Monoclinic NiOsCl6 from first principles

This crystal was modelled from NiRuCl6 (C2; itself made from IrCl3 by substitution) by replacing Ru by Os.

Method
We optimised the atoms and lattice with plane-wave PBE+D3(BJ) in VASP, keeping the symmetry.

Computing times, on virtual CPUs of a shared server
Method | k-points | One run
PBE+D3(BJ) (VASP) | 8×8×7 | 3.8 min on 8 CPUs
One run is the wall time to compute the 8-atom cell from scratch, at fixed geometry with those k-points, plus any analysis of its bands, orbitals and charges, which differs between methods.

The density of states is a broadened average over interpolated bands, and can be 20% or more from the value at the Fermi level itself. PBE+D3(BJ) often misses the gap of magnetic compounds like this one. Bulk NiOsCl6 was computed with one antiparallel order, which can lower its symmetry. At its relaxed geometry under PBE+D3(BJ), the parallel order ends about 130 meV per magnetic atom higher, and no other order was tried.

Properties
Property | PBE+D3(BJ)
Formation energy (eV/atom) | −0.590
Volume per atom (Å³) | 22.08
Density of states at E_F (states/eV per atom) | 0.51

It has no band gap in PBE+D3(BJ), and the states at the Fermi level are mainly Os d. Local-orbital LDA in the program SIESTA disagrees on the volume per atom, giving 20.09 Å³.

Structure
data_NiOsCl6
_symmetry_space_group_name_H-M 'C2'
_symmetry_Int_Tables_number 5
_cell_length_a 6.007
_cell_length_b 10.401
_cell_length_c 5.988
_cell_angle_alpha 90
_cell_angle_beta 109.18
_cell_angle_gamma 90
loop_
_atom_site_label
_atom_site_fract_x
_atom_site_fract_y
_atom_site_fract_z
Cl1 0.2532 0.3261 0.2302
Cl2 0.2249 0.9979 0.2331
Cl3 0.2474 0.6761 0.2315
Ni1 0 0.1664 0
Os1 0 0.8334 0